Relaxed structures: Y2Fe2CSn2

Films of Y2Fe2CSn2 with (010) faces were cut to different thicknesses. Each has the bulk's composition, and bare surfaces. Indices refer to the conventional cell of the ordered crystal (C2/m). The in-plane lattice was held at the bulk's, and all atoms relaxed.

Y2Fe2CSn2 (C2/m), relaxed in r2SCAN:
{"group": "C2/m", "cell": {"a": 11.178, "b": 4.099, "c": 7.175, "beta": 127.78}, "sites": [["C", "2a", 0, 0, 0], ["Fe", "4i", 0.1809, 0, 0.074], ["Sn", "4i", 0.1673, 0, 0.7059], ["Y", "4i", 0.0447, 0.5, 0.2664]]}

The (010) surface of Y2Fe2CSn2 (C2/m), 4.1 Å film, relaxed in PBEsol:
14
Lattice="8.7989 0 0 -0.3021 7.0809 0 0 0 15.0273" pbc="T T F"
Sn 2.842 0.404 5.976
Sn 5.655 6.677 5.976
C 4.248 3.54 6.641
Y 8.184 1.734 6.911
Fe 2.707 2.78 6.918
Fe 5.79 4.3 6.918
Y 0.312 5.347 6.911
Fe 1.541 0.76 8.109
Y 4.863 1.807 8.116
Y 3.634 5.274 8.116
Fe 6.956 6.321 8.109
C 0 0 8.386
Sn 1.407 3.136 9.051
Sn 7.09 3.945 9.051

The (010) surface of Y2Fe2CSn2 (C2/m), 4.1 Å film, relaxed in r2SCAN:
14
Lattice="8.8407 0.0234 0 -0.2847 7.1688 0 0 0 15.0273" pbc="T T F"
Sn 2.789 0.431 5.978
Sn 5.767 6.761 5.978
C 4.278 3.596 6.626
Y 8.233 1.782 6.937
Fe 2.741 2.825 6.89
Fe 5.815 4.367 6.89
Y 0.323 5.41 6.937
Fe 1.537 0.771 8.137
Y 4.885 1.837 8.09
Y 3.671 5.355 8.09
Fe 7.019 6.421 8.137
C 0 0 8.401
Sn 1.489 3.165 9.049
Sn 7.067 4.027 9.049

The (010) surface of Y2Fe2CSn2 (C2/m), 6.1 Å film, spin-polarized, relaxed in PBEsol:
21
Lattice="8.7989 0 0 -0.3021 7.0809 0 0 0 17.0545" pbc="T T F"
Sn 2.837 0.258 6.269
Sn 5.66 6.822 6.269
Y 8.376 1.581 6.678
Fe 2.727 2.723 6.692
C 4.248 3.54 6.728
Fe 5.77 4.358 6.692
Y 0.121 5.5 6.678
C 0 0 8.527
Fe 1.595 0.793 8.527
Y 4.749 1.83 8.527
Sn 1.289 3.413 8.527
Sn 7.208 3.668 8.527
Y 3.748 5.251 8.527
Fe 6.902 6.288 8.527
C 4.248 3.54 10.327
Y 8.376 1.581 10.376
Fe 2.727 2.723 10.363
Fe 5.77 4.358 10.363
Y 0.121 5.5 10.376
Sn 2.837 0.258 10.786
Sn 5.66 6.822 10.786

The (010) surface of Y2Fe2CSn2 (C2/m), 6.1 Å film, spin-polarized, relaxed in r2SCAN (doubtful):
21
Lattice="8.8407 0.0234 0 -0.2847 7.1688 0 0 0 17.0545" pbc="T T F"
Sn 2.907 0.215 6.087
Sn 5.649 6.977 6.087
Y 8.415 1.581 6.682
Fe 2.773 2.67 6.739
Fe 5.783 4.523 6.739
Y 0.141 5.611 6.682
C 4.278 3.596 6.781
C 0 0 8.527
Fe 1.82 0.816 8.527
Y 4.836 1.841 8.527
Sn 1.278 3.515 8.527
Sn 7.278 3.677 8.527
Y 3.72 5.351 8.527
Fe 6.736 6.377 8.527
Fe 2.773 2.67 10.316
C 4.278 3.596 10.273
Fe 5.783 4.523 10.316
Y 8.415 1.581 10.373
Y 0.141 5.611 10.373
Sn 2.907 0.215 10.967
Sn 5.649 6.977 10.967

The (010) surface of Y2Fe2CSn2 (C2/m), 8.1 Å film, spin-polarized, relaxed in PBEsol:
28
Lattice="8.7989 0 0 -0.3021 7.0809 0 0 0 19.0818" pbc="T T F"
Sn 2.846 0.316 6.204
Sn 5.651 6.765 6.204
Fe 2.675 2.808 6.609
C 4.248 3.54 6.646
Fe 5.822 4.273 6.609
Y 8.301 1.607 6.765
Y 0.196 5.474 6.765
Fe 1.565 0.777 8.418
Y 4.677 1.905 8.443
Y 3.82 5.176 8.443
Fe 6.932 6.304 8.418
C 0 0 8.559
Sn 1.364 3.329 8.63
Sn 7.133 3.752 8.63
Sn 2.885 0.211 10.452
C 4.248 3.54 10.523
Sn 5.612 6.869 10.452
Y 8.371 1.635 10.639
Y 0.126 5.445 10.639
Fe 2.683 2.763 10.664
Fe 5.813 4.318 10.664
Y 4.747 1.934 12.316
Y 3.75 5.147 12.316
C 0 0 12.436
Fe 1.573 0.732 12.473
Fe 6.924 6.348 12.473
Sn 1.403 3.224 12.878
Sn 7.094 3.857 12.878

The (010) surface of Y2Fe2CSn2 (C2/m), 8.1 Å film, spin-polarized, relaxed in r2SCAN (doubtful):
28
Lattice="8.8407 0.0234 0 -0.2847 7.1688 0 0 0 19.0818" pbc="T T F"
Sn 2.938 0.235 6.003
Sn 5.618 6.957 6.003
Y 8.296 1.628 6.72
Fe 2.732 2.687 6.679
Fe 5.824 4.505 6.679
Y 0.26 5.565 6.72
C 4.278 3.596 6.766
Fe 1.716 0.825 8.294
Fe 6.84 6.367 8.294
C 0 0 8.461
Y 4.781 1.972 8.522
Y 3.775 5.22 8.522
Sn 1.311 3.407 8.607
Sn 7.245 3.785 8.607
Sn 2.967 0.189 10.475
Sn 5.589 7.003 10.475
Y 8.338 1.647 10.56
C 4.278 3.596 10.621
Y 0.218 5.545 10.56
Fe 2.562 2.771 10.788
Fe 5.994 4.421 10.788
C 0 0 12.316
Fe 1.546 0.909 12.403
Y 4.822 1.992 12.361
Y 3.734 5.2 12.361
Fe 7.01 6.284 12.403
Sn 1.34 3.361 13.079
Sn 7.216 3.831 13.079

The (010) surface of Y2Fe2CSn2 (C2/m), 10.1 Å film, spin-polarized, relaxed in PBEsol:
35
Lattice="8.7989 0 0 -0.3021 7.0809 0 0 0 21.1091" pbc="T T F"
Sn 2.846 0.313 6.249
Sn 5.651 6.768 6.249
Fe 2.682 2.811 6.575
Fe 5.815 4.27 6.575
Y 8.321 1.599 6.742
C 4.248 3.54 6.655
Y 0.176 5.482 6.742
Fe 1.584 0.765 8.486
Y 4.686 1.906 8.478
Y 3.811 5.175 8.478
Fe 6.913 6.316 8.486
C 0 0 8.556
Sn 1.356 3.326 8.584
Sn 7.141 3.755 8.584
Sn 2.924 0.227 10.555
Y 8.349 1.571 10.555
Fe 2.706 2.736 10.555
C 4.248 3.54 10.555
Fe 5.791 4.345 10.555
Y 0.148 5.51 10.555
Sn 5.573 6.854 10.555
Sn 1.356 3.326 12.525
Sn 7.141 3.755 12.525
C 0 0 12.554
Fe 1.584 0.765 12.623
Y 4.686 1.906 12.631
Y 3.811 5.175 12.631
Fe 6.913 6.316 12.623
Y 8.321 1.599 14.367
Y 0.176 5.482 14.367
Fe 2.682 2.811 14.534
C 4.248 3.54 14.454
Fe 5.815 4.27 14.534
Sn 2.846 0.313 14.86
Sn 5.651 6.768 14.86
